Relaxed structures: Pt

The outermost plane of Pt on both faces of a (111) film of Pt was replaced by Co, Ni or Pd. The film has 4 atoms in its cell. They relaxed, at the in-plane lattice that an earlier step gave it.

A (111) film of Pt, about 9 Å thick, relaxed in PBEsol (our DFT code):
4
Lattice="2.7704 0 0 -1.3852 2.3992 0 0 0 19.7861" pbc="T T F"
Pt 1.385 0.8 6.503
Pt 0 1.599 8.772
Pt 0 0 11.014
Pt 1.385 0.8 13.283

A (111) film of Pt, about 9 Å thick, relaxed in r2SCAN (VASP):
4
Lattice="2.7704 0 0 -1.3852 2.3992 0 0 0 19.7861" pbc="T T F"
Pt 1.385 0.8 6.442
Pt 0 1.599 8.752
Pt 0 0 11.034
Pt 1.385 0.8 13.344

A (111) film of Pt, about 9 Å thick, with Co for the outermost Pt, spin-polarized, relaxed in PBEsol (our DFT code):
4
Lattice="2.7704 0 0 -1.3852 2.3992 0 0 0 19.7793" pbc="T T F"
Co 1.385 0.8 6.729
Pt 0 1.599 8.703
Pt 0 0 11.077
Co 1.385 0.8 13.05

A (111) film of Pt, about 9 Å thick, with Co for the outermost Pt, spin-polarized, relaxed in r2SCAN (VASP):
4
Lattice="2.7704 0 0 -1.3852 2.3992 0 0 0 19.7793" pbc="T T F"
Co 1.385 0.8 6.675
Pt 0 1.599 8.684
Pt 0 0 11.095
Co 1.385 0.8 13.105

A (111) film of Pt, about 9 Å thick, with Ni for the outermost Pt, spin-polarized, relaxed in PBEsol (our DFT code):
4
Lattice="2.7704 0 0 -1.3852 2.3992 0 0 0 19.7793" pbc="T T F"
Ni 1.385 0.8 6.751
Pt 0 1.599 8.729
Pt 0 0 11.051
Ni 1.385 0.8 13.028

A (111) film of Pt, about 9 Å thick, with Ni for the outermost Pt, spin-polarized, relaxed in r2SCAN (VASP):
4
Lattice="2.7704 0 0 -1.3852 2.3992 0 0 0 19.7793" pbc="T T F"
Ni 1.385 0.8 6.677
Pt 0 1.599 8.689
Pt 0 0 11.091
Ni 1.385 0.8 13.103

A (111) film of Pt, about 9 Å thick, with Pd for the outermost Pt, relaxed in PBEsol (our DFT code):
4
Lattice="2.7704 0 0 -1.3852 2.3992 0 0 0 19.7793" pbc="T T F"
Pd 1.385 0.8 6.523
Pt 0 1.599 8.76
Pt 0 0 11.019
Pd 1.385 0.8 13.256

A (111) film of Pt, about 9 Å thick, with Pd for the outermost Pt, relaxed in r2SCAN (VASP):
4
Lattice="2.7704 0 0 -1.3852 2.3992 0 0 0 19.7793" pbc="T T F"
Pd 1.385 0.8 6.455
Pt 0 1.599 8.737
Pt 0 0 11.042
Pd 1.385 0.8 13.325
